HfZr2SnC4 (P3m1)

This crystal was built from HfZr2SiC4 (P3m1; itself made from SiC by substitution) by replacing Si by Sn.

How was it computed?
r2SCAN: meta-GGA DFT (our DFT code), gave the structure
HSE06: hybrid DFT (our DFT code), at the r2SCAN geometry

Computing times, on virtual CPUs of a shared AMD EPYC server
Method | k-points | One run
r2SCAN (our DFT code) | 9×9×2 | 32 s on 1 CPU
LAK (VASP) | 9×9×2 | not given
HLE17 (VASP) | 9×9×2 | not given
HSE06 (our DFT code) | 5×5×1 | 28 s on 1 CPU
Hartree-Fock (our DFT code) | 5×5×1 | 56 s on 1 CPU
One run is the wall time to compute the 8-atom cell from scratch, at fixed geometry with those k-points, plus any analysis of its bands, orbitals and charges, which differs between methods.

The formation energy's elemental references include diamond-cubic C. For the thermal conductivity, force constants were fitted to randomly displaced supercells, with k-meshes of their own, for the phonons' Boltzmann equation with three-phonon, four-phonon and isotope scattering. The crystal is perfect, ordered and at its 0 K volume, and conduction and scattering by electrons are left out. With r2SCAN or PBEsol, half of about 90 measured crystals came within a fifth and nine in ten within a factor of 2, not counting the softest and most anharmonic, for which no value is given. A random alloy can conduct several times less than an ordered one, and tens of times less if its masses differ widely. A learned potential lacks long-range dipole forces, and is typically 10 to 25% from DFT.

What does the calculation predict?
Property | Method and value
Band gap (eV) | r2SCAN gives 1.03, HSE06 gives 1.48
Formation energy (eV/atom) | r2SCAN gives −0.186
Volume per atom (Å³) | r2SCAN gives 16.24
Mean lattice thermal conductivity at 300 K (W/(m K)) | r2SCAN gives 45.7

In r2SCAN the gap is indirect; the valence edge is mainly C p; the conduction edge is mainly Zr d and Hf d. Hartree-Fock typically makes a semiconductor's gap 5.9 eV too wide. Hartree-Fock in our DFT code disagrees on the band gap, giving 7.00 eV. The machine-learned potential PET-OMAD-S disagrees on the formation energy, giving 0.027 eV/atom.

What is known of its stability?
At 0 K, r2SCAN finds no imaginary vibration at the zone centre.

Where are the atoms?
The crystal is trigonal (P3m1). Its primitive cell in extended XYZ format, in Å:
8
Lattice="3.606 0 0 -1.803 3.1229 0 0 0 11.5344" pbc="T T T"
C 0 0 8.671
C 1.803 1.041 2.881
C 0 2.082 5.712
C 0 2.082 11.503
Sn 0 2.082 7.938
Zr 1.803 1.041 5.064
Zr 0 2.082 2.191
Hf 0 0 10.854